Relaxed structures: RhPtAl2

In RhPtAl2, every Al atom was replaced by Ti, Cu or Ir. Each began in the structure of RhPtAl2, and the atoms and the lattice relaxed within its symmetry.

RhPtTi2 (P4/mmm), unstable to distortion according to a learned potential, relaxed in r2SCAN:
{"group": "P4/mmm", "cell": {"a": 3.278, "c": 5.671}, "sites": [["Pt", "1d", 0.5, 0.5, 0.5], ["Rh", "1c", 0.5, 0.5, 0], ["Ti", "2g", 0, 0, 0.2466]]}

RhPtCu2 (P4/mmm), spin-polarized, relaxed in PBEsol:
{"group": "P4/mmm", "cell": {"a": 3.002, "c": 5.717}, "sites": [["Cu", "2g", 0, 0, 0.2448], ["Pt", "1d", 0.5, 0.5, 0.5], ["Rh", "1c", 0.5, 0.5, 0]]}

RhPtCu2 (P4/mmm), spin-polarized, relaxed in r2SCAN:
{"group": "P4/mmm", "cell": {"a": 2.993, "c": 5.848}, "sites": [["Cu", "2g", 0, 0, 0.2448], ["Pt", "1d", 0.5, 0.5, 0.5], ["Rh", "1c", 0.5, 0.5, 0]]}

RhPtIr2 (P4/mmm), unstable to distortion according to a learned potential, relaxed in r2SCAN:
{"group": "P4/mmm", "cell": {"a": 3.324, "c": 5.317}, "sites": [["Ir", "2g", 0, 0, 0.2463], ["Pt", "1d", 0.5, 0.5, 0.5], ["Rh", "1c", 0.5, 0.5, 0]]}

RhPtTi2 (P4/mmm), held on the lattice of RhPtAl2, relaxed in PBEsol:
{"group": "P4/mmm", "cell": {"a": 3.094, "c": 5.744}, "sites": [["Pt", "1d", 0.5, 0.5, 0.5], ["Rh", "1c", 0.5, 0.5, 0], ["Ti", "2g", 0, 0, 0.2437]]}

RhPtTi2 (P4/mmm), held on the lattice of RhPtAl2, relaxed in r2SCAN:
{"group": "P4/mmm", "cell": {"a": 3.097, "c": 5.764}, "sites": [["Pt", "1d", 0.5, 0.5, 0.5], ["Rh", "1c", 0.5, 0.5, 0], ["Ti", "2g", 0, 0, 0.2437]]}
